Crystal record: LaRu2Ga2C (P4/mmm)

This crystal was built from LaRu2Zn2C (P4/mmm) by replacing Zn by Ga.

Method
Our DFT code relaxed the cell in r2SCAN, with our DFT code's soft PAW datasets, plane waves to 500 eV, Gaussian smearing of 0.1 eV. A copy was also relaxed with the hybrid HSE06 (our DFT code), PBEsol (our DFT code) and the machine-learned potential PET-OMAD-S.

Computing times, on virtual CPUs of a shared AMD EPYC server
Method | k-points | One run
r2SCAN (our DFT code) | 9×9×7 | 39 s on 1 CPU
r2SCAN (VASP) | 9×9×7 | not given
PBEsol (our DFT code) | 9×9×7 | 23 s on 1 CPU
r2SCAN-L (VASP) | 9×9×7 | not given
r2SCAN+SOC (our DFT code) | 9×9×7 | 57 s on 1 CPU
HSE06 (our DFT code) | 7×7×6 | 32 s on 4 CPUs
PET-OMAD-S | n/a | 1.1 s on 1 CPU
One run is the wall time to compute the 6-atom cell from scratch, at fixed geometry with those k-points, plus any analysis of its bands, orbitals and charges, which differs between methods.

A machine-learned potential finds that this structure, once disturbed, distorts and gains at least 6 meV per atom. The formation energy's elemental references include diamond-cubic C. HSE06 tends to make a metal's bands too wide and its moments too large, so a GGA is often nearer to measurement. The density of states is a broadened average over interpolated bands, and can be 20% or more from the value at the Fermi level itself.

Properties
Property | r2SCAN | HSE06 | PBEsol | PET-OMAD-S
Formation energy (eV/atom) | −0.498 | −0.548 | −0.454 | −0.423
Volume per atom (Å³) | 16.07 | 15.97 | 15.69 | 15.65
Bulk modulus (GPa) | n/a | n/a | 166 | 146
Density of states at E_F (states/eV per atom) | 0.55 | 0.51 | 0.55 | n/a
Shear modulus (GPa) | n/a | n/a | 102 | 80
Debye temperature from elasticity (K) | n/a | n/a | 452 | 402
Highest phonon at Γ (cm⁻¹) | n/a | 457 | 491 | 470

It has no band gap in r2SCAN. It has none in HSE06 either.

Stability
At 0 K, PBEsol finds no imaginary vibration at the zone centre, though PET-OMAD-S finds it unstable, with imaginary vibration at the zone centre (down to 52i cm⁻¹).

Structure
The crystal is tetragonal (P4/mmm). Its primitive cell in POSCAR format:
LaRu2Ga2C
1.0
4.1174 0 0
0 4.1174 0
0 0 5.6881
C Ga Ru La
1 2 2 1
Direct
0 0 0.5
0.5 0.5 0.2263
0.5 0.5 0.7737
0 0.5 0.5
0.5 0 0.5
0 0 0